Crystal record: KNa2SbSeS3 (Cm)

This crystal was built from CsNa2SbSe4 (I-42m) by replacing 75% of the Se by S in an ordered pattern, then replacing Cs by K.

The geometry is from r2SCAN (our DFT code, 500 eV cutoff) under symmetry constraints. Single-point runs followed with G0W0@r2SCAN (VASP). Values from PBEsol (our DFT code) follow a separate relaxation.

Computing times, on virtual CPUs of a shared Intel Xeon server
Method | k-points | One run
r2SCAN (our DFT code) | 5×5×5 | 2.8 min on 1 CPU
PBEsol (our DFT code) | 5×5×5 | 1.7 min on 1 CPU
r2SCAN+SOC (our DFT code) | 5×5×5 | 3.5 min on 2 CPUs
HSE06 (our DFT code) | 3×3×3 | 2.6 min on 1 CPU
DD-PBE0 (VASP) | 3×3×3 | not given
G0W0@r2SCAN (VASP) | 2×2×2 | not given
evGW@r2SCAN (VASP) | 2×2×2 | not given
One run is the wall time to compute the 8-atom cell from scratch, at fixed geometry with those k-points, plus any analysis of its bands, orbitals and charges, which differs between methods. One run of DD-PBE0 (VASP) leaves out the run for its permittivity.

The G0W0@r2SCAN gap is rough, as its basis and k-mesh aren't fully converged. Spin-orbit coupling is left out of the properties listed below, though the crystal holds Sb. The formation energy's elemental references include the S8 molecule.

Monoclinic, Cm (No. 8), with a = 8.200 Å, b = 9.703 Å, c = 6.752 Å, β = 126.7°
Na 4b (0.076, 0.262, 0.499)
S 4b (0.309, 0.195, 0.994), 2a (0.438, 0, 0.618)
Se 2a (0.823, 0, 0.391)
Sb 2a (0.474, 0, 0.990)
K 2a (0.995, 0, 0.015)

Property | r2SCAN | G0W0@r2SCAN | PBEsol
Band gap (eV) | 2.32 | 3.82 | 1.78
Formation energy (eV/atom) | −1.002 | n/a | −0.816
Volume per atom (Å³) | 26.90 | n/a | 25.84
Mean static permittivity | 9.2 | n/a | 10.4
Harmonic-mean electron mass (m_e) | 1.005 | n/a | n/a

In r2SCAN the gap is direct; the valence edge is mainly S p and Se p; the conduction edge is mainly S p and Sb s. evGW@r2SCAN tends to overestimate gaps. The self-consistent evGW@r2SCAN in the program VASP gives a band gap of 4.44 eV. The machine-learned potential PET-OMAD-S+D3(BJ) disagrees on the volume per atom, giving 23.43 Å³.

At 0 K, r2SCAN finds no imaginary vibration at the zone centre.